Cubic MgIrLi2 from first principles

MgIrLi2 was built from MgIrZn2 (I4/mmm) by replacing Zn by Li, then relaxing it anew from a structure of space group I-4m2.

Method
Structure relaxed by PBEsol in the program GPAW. Relaxed separately: the machine-learned potential PET-MAD-S 1.6, r2SCAN (GPAW) and mBEEF (VASP).

Computing times, on virtual CPUs of a shared Intel Xeon server
Method | k-points | One run
PBEsol (GPAW) | 13×13×13 | 55 s on 2 CPUs
r2SCAN (GPAW) | 13×13×13 | 1.8 min on 2 CPUs
mBEEF (VASP) | 13×13×13 | not given
RPA@r2SCAN (VASP) | n/a | not given
PET-MAD-S 1.6 | n/a | under 1 s on 1 CPU
One run is the wall time to compute the 4-atom cell from scratch, at fixed geometry with those k-points, plus any analysis of its bands, orbitals and charges, which differs between methods. The RPA's time for a cell covers about twenty starts of its program, on the primitive cell and several k-meshes, which count as one run.

The cell relaxed into a higher symmetry, space group 216. The cell's proportions changed by 53% as it relaxed. The Fermi velocity is from interpolated bands, which at times puts it 10 to 20% too low. mBEEF is a meta-GGA that was fitted to molecules, solids and adsorption together. The density of states is a broadened average over interpolated bands, and can be 20% or more from the value at the Fermi level itself.

Properties
Property | PBEsol | PET-MAD-S 1.6 | r2SCAN | mBEEF
Formation energy (eV/atom) | −0.067 | −0.152 | −0.136 | −0.157
Volume per atom (Å³) | 14.61 | 14.57 | 14.68 | 14.19
Bulk modulus (GPa) | 69 | 68 | 68 | n/a
Density of states at E_F (states/eV per atom) | 0.33 | n/a | 0.32 | 0.32
Shear modulus (GPa) | 25 | 24 | 26 | n/a
Highest phonon at Γ (cm⁻¹) | 405 | 410 | 401 | n/a
Mean Fermi velocity (10⁵ m/s) | 6.1 | n/a | 6.5 | 6.4

It has no band gap in PBEsol.

Stability
At 0 K, PBEsol finds no imaginary vibration at the zone centre. The RPA's numerical error is about 5 meV per atom in a crystal with a clear gap and 15 in one without, or at times three times that, so it doesn't resolve smaller differences. In RPA@r2SCAN (VASP), at the PBEsol geometry and so with some strain energy, this crystal's formation energy from the elements is −0.115 eV/atom, and another structure, of space group I4/mmm, lies 37 meV/atom higher.

Structure
The crystal is cubic, F-43m (No. 216), with a = 6.160 Å. Its sites are Mg 4a (0, 0, 0); Li 4b (0, 0, 1/2), 4c (1/4, 1/4, 1/4); Ir 4d (1/4, 1/4, 3/4).